Relaxed structures: CdZn3Se3Te

In CdZn3Se3Te, every Cd atom was replaced by Hg or Pb. Each began in the structure of CdZn3Se3Te, and the atoms and the lattice relaxed within its symmetry.

CdZn3Se3Te (R3m), relaxed in PBEsol+D3(BJ) (VASP):
{"group": "R3m", "cell": {"a": 4.092, "c": 40.293}, "sites": [["Cd", "3a", 0, 0, 0.7477], ["Se", "3a", 0, 0, 0.0554], ["Se", "3a", 0, 0, 0.3112], ["Se", "3a", 0, 0, 0.5665], ["Te", "3a", 0, 0, 0.8159], ["Zn", "3a", 0, 0, 0.2511], ["Zn", "3a", 0, 0, 0.5068], ["Zn", "3a", 0, 0, 0.9955]]}

CdZn3Se3Te (R3m), relaxed in r2SCAN+rVV10 (our DFT code):
{"group": "R3m", "cell": {"a": 4.142, "c": 40.776}, "sites": [["Cd", "3a", 0, 0, 0.2525], ["Se", "3a", 0, 0, 0.4336], ["Se", "3a", 0, 0, 0.6889], ["Se", "3a", 0, 0, 0.9446], ["Te", "3a", 0, 0, 0.184], ["Zn", "3a", 0, 0, 0.0043], ["Zn", "3a", 0, 0, 0.4932], ["Zn", "3a", 0, 0, 0.7488]]}

CdZn3Se3Te (R3m), relaxed in LDA (CP2K):
{"group": "R3m", "cell": {"a": 4.104, "c": 40.369}, "sites": [["Cd", "3a", 0, 0, 0.2525], ["Se", "3a", 0, 0, 0.4335], ["Se", "3a", 0, 0, 0.6888], ["Se", "3a", 0, 0, 0.9445], ["Te", "3a", 0, 0, 0.184], ["Zn", "3a", 0, 0, 0.0044], ["Zn", "3a", 0, 0, 0.4933], ["Zn", "3a", 0, 0, 0.7489]]}

HgZn3Se3Te (R3m), relaxed in r2SCAN (our DFT code):
{"group": "R3m", "cell": {"a": 4.171, "c": 41.0}, "sites": [["Hg", "3a", 0, 0, 0.7484], ["Se", "3a", 0, 0, 0.055], ["Se", "3a", 0, 0, 0.3109], ["Se", "3a", 0, 0, 0.5662], ["Te", "3a", 0, 0, 0.8163], ["Zn", "3a", 0, 0, 0.2511], ["Zn", "3a", 0, 0, 0.5067], ["Zn", "3a", 0, 0, 0.9955]]}

HgZn3Se3Te (R3m), relaxed in r2SCAN+rVV10 (our DFT code):
{"group": "R3m", "cell": {"a": 4.147, "c": 40.815}, "sites": [["Hg", "3a", 0, 0, 0.7485], ["Se", "3a", 0, 0, 0.0549], ["Se", "3a", 0, 0, 0.3109], ["Se", "3a", 0, 0, 0.5663], ["Te", "3a", 0, 0, 0.8162], ["Zn", "3a", 0, 0, 0.2511], ["Zn", "3a", 0, 0, 0.5067], ["Zn", "3a", 0, 0, 0.9954]]}

HgZn3Se3Te (R3m), relaxed in HSE06 (our DFT code):
{"group": "R3m", "cell": {"a": 4.192, "c": 41.107}, "sites": [["Hg", "3a", 0, 0, 0.748], ["Se", "3a", 0, 0, 0.0556], ["Se", "3a", 0, 0, 0.3111], ["Se", "3a", 0, 0, 0.5661], ["Te", "3a", 0, 0, 0.8158], ["Zn", "3a", 0, 0, 0.2511], ["Zn", "3a", 0, 0, 0.5063], ["Zn", "3a", 0, 0, 0.9958]]}

PbZn3Se3Te (R3m), unstable to distortion according to a learned potential, relaxed in PBEsol (our DFT code):
{"group": "R3m", "cell": {"a": 4.128, "c": 44.093}, "sites": [["Pb", "3a", 0, 0, 0.7479], ["Se", "3a", 0, 0, 0.0462], ["Se", "3a", 0, 0, 0.308], ["Se", "3a", 0, 0, 0.5693], ["Te", "3a", 0, 0, 0.8242], ["Zn", "3a", 0, 0, 0.2515], ["Zn", "3a", 0, 0, 0.5133], ["Zn", "3a", 0, 0, 0.9898]]}

PbZn3Se3Te (R3m), unstable to distortion according to a learned potential, relaxed in PBEsol+D3(BJ) (VASP):
{"group": "R3m", "cell": {"a": 4.051, "c": 44.156}, "sites": [["Pb", "3a", 0, 0, 0.7479], ["Se", "3a", 0, 0, 0.0454], ["Se", "3a", 0, 0, 0.3075], ["Se", "3a", 0, 0, 0.5693], ["Te", "3a", 0, 0, 0.8239], ["Zn", "3a", 0, 0, 0.2519], ["Zn", "3a", 0, 0, 0.5143], ["Zn", "3a", 0, 0, 0.9898]]}

PbZn3Se3Te (R3m), unstable to distortion according to a learned potential, relaxed in r2SCAN+rVV10 (our DFT code):
{"group": "R3m", "cell": {"a": 4.132, "c": 44.265}, "sites": [["Pb", "3a", 0, 0, 0.2522], ["Se", "3a", 0, 0, 0.4306], ["Se", "3a", 0, 0, 0.6921], ["Se", "3a", 0, 0, 0.954], ["Te", "3a", 0, 0, 0.1756], ["Zn", "3a", 0, 0, 0.0104], ["Zn", "3a", 0, 0, 0.4865], ["Zn", "3a", 0, 0, 0.7485]]}

PbZn3Se3Te (R3m), unstable to distortion according to a learned potential, relaxed in HSE06 (our DFT code):
{"group": "R3m", "cell": {"a": 4.183, "c": 44.58}, "sites": [["Pb", "3a", 0, 0, 0.7474], ["Se", "3a", 0, 0, 0.0466], ["Se", "3a", 0, 0, 0.3082], ["Se", "3a", 0, 0, 0.5693], ["Te", "3a", 0, 0, 0.8242], ["Zn", "3a", 0, 0, 0.2514], ["Zn", "3a", 0, 0, 0.513], ["Zn", "3a", 0, 0, 0.9898]]}

PbZn3Se3Te (R3m), unstable to distortion according to a learned potential, relaxed in LDA (CP2K):
{"group": "R3m", "cell": {"a": 4.058, "c": 44.244}, "sites": [["Pb", "3a", 0, 0, 0.2529], ["Se", "3a", 0, 0, 0.4307], ["Se", "3a", 0, 0, 0.6923], ["Se", "3a", 0, 0, 0.9543], ["Te", "3a", 0, 0, 0.176], ["Zn", "3a", 0, 0, 0.0101], ["Zn", "3a", 0, 0, 0.4858], ["Zn", "3a", 0, 0, 0.748]]}

PbZn3Se3Te (R3m), held on the lattice of CdZn3Se3Te, relaxed in r2SCAN (our DFT code):
{"group": "R3m", "cell": {"a": 4.164, "c": 40.961}, "sites": [["Pb", "3a", 0, 0, 0.7481], ["Se", "3a", 0, 0, 0.0465], ["Se", "3a", 0, 0, 0.3092], ["Se", "3a", 0, 0, 0.5707], ["Te", "3a", 0, 0, 0.825], ["Zn", "3a", 0, 0, 0.2502], ["Zn", "3a", 0, 0, 0.5123], ["Zn", "3a", 0, 0, 0.9878]]}

PbZn3Se3Te (R3m), held on the lattice of CdZn3Se3Te, relaxed in PBEsol (our DFT code):
{"group": "R3m", "cell": {"a": 4.135, "c": 40.661}, "sites": [["Pb", "3a", 0, 0, 0.7483], ["Se", "3a", 0, 0, 0.0465], ["Se", "3a", 0, 0, 0.3093], ["Se", "3a", 0, 0, 0.5708], ["Te", "3a", 0, 0, 0.8249], ["Zn", "3a", 0, 0, 0.2502], ["Zn", "3a", 0, 0, 0.5123], ["Zn", "3a", 0, 0, 0.9877]]}

PbZn3Se3Te (R3m), held on the lattice of CdZn3Se3Te, relaxed in r2SCAN+rVV10 (our DFT code):
{"group": "R3m", "cell": {"a": 4.142, "c": 40.776}, "sites": [["Pb", "3a", 0, 0, 0.2517], ["Se", "3a", 0, 0, 0.4291], ["Se", "3a", 0, 0, 0.6908], ["Se", "3a", 0, 0, 0.9536], ["Te", "3a", 0, 0, 0.1749], ["Zn", "3a", 0, 0, 0.0124], ["Zn", "3a", 0, 0, 0.4876], ["Zn", "3a", 0, 0, 0.7499]]}

PbZn3Se3Te (R3m), held on the lattice of CdZn3Se3Te, relaxed in HSE06 (our DFT code):
{"group": "R3m", "cell": {"a": 4.186, "c": 41.123}, "sites": [["Pb", "3a", 0, 0, 0.7479], ["Se", "3a", 0, 0, 0.047], ["Se", "3a", 0, 0, 0.3093], ["Se", "3a", 0, 0, 0.5706], ["Te", "3a", 0, 0, 0.8247], ["Zn", "3a", 0, 0, 0.2502], ["Zn", "3a", 0, 0, 0.5121], ["Zn", "3a", 0, 0, 0.9881]]}
